Tetragonal Sc2Pd9Te from first principles

The starting structure is a calculated one from the Alexandria database (agm005861653).

How was it computed?
The geometry is from r2SCAN (our DFT code, 500 eV cutoff) under symmetry constraints. Values from PBEsol (our DFT code), the machine-learned potential SevenNet-0 and the hybrid HSE06 (our DFT code) follow a separate relaxation.

Computing times, on virtual CPUs of a shared Intel Xeon server
Method | k-points | One run
r2SCAN (our DFT code) | 8×8×3 | 2 min on 4 CPUs
r2SCAN (GPAW) | 8×8×3 | not given
PBEsol (our DFT code) | 8×8×3 | 2 min on 4 CPUs
r2SCAN+D3(BJ)-ATM+SOC (our DFT code) | 8×8×3 | 89 s on 16 CPUs
HSE06 (our DFT code) | 8×8×3 | 2.1 min on 8 CPUs
SevenNet-0 | n/a | under 1 s on 1 CPU
One run is the wall time to compute the 12-atom cell from scratch, at fixed geometry with those k-points, plus any analysis of its bands, orbitals and charges, which differs between methods.

HSE06 tends to make a metal's bands too wide and its moments too large, so a GGA is often nearer to measurement. The density of states is a broadened average over interpolated bands, and can be 20% or more from the value at the Fermi level itself.

Where are the atoms?
The crystal is tetragonal (P4/mmm). Its primitive cell in extended XYZ format, in Å:
12
Lattice="3.9869 0 0 0 3.9869 0 0 0 12.0861" pbc="T T T"
Sc 0 0 4.094
Sc 0 0 7.992
Pd 1.993 1.993 0
Pd 0 1.993 6.043
Pd 1.993 0 6.043
Pd 1.993 1.993 4.043
Pd 1.993 1.993 8.043
Pd 0 1.993 2.075
Pd 0 1.993 10.011
Pd 1.993 0 2.075
Pd 1.993 0 10.011
Te 0 0 0

What is known of its stability?
At 0 K, SevenNet-0 finds it unstable, with imaginary vibration at the zone centre (down to 63i cm⁻¹).

What does the calculation predict?
Property | Method and value
Formation energy (eV/atom) | r2SCAN gives −0.656, PBEsol gives −0.655, SevenNet-0 gives −0.673, HSE06 gives −0.819
Bulk modulus (GPa) | PBEsol gives 169, SevenNet-0 gives 133
Density of states within 0.4 eV of E_F (states/eV per atom) | r2SCAN gives 0.60, PBEsol gives 0.63, HSE06 gives 0.36
Shear modulus (GPa) | PBEsol gives 62, SevenNet-0 gives 20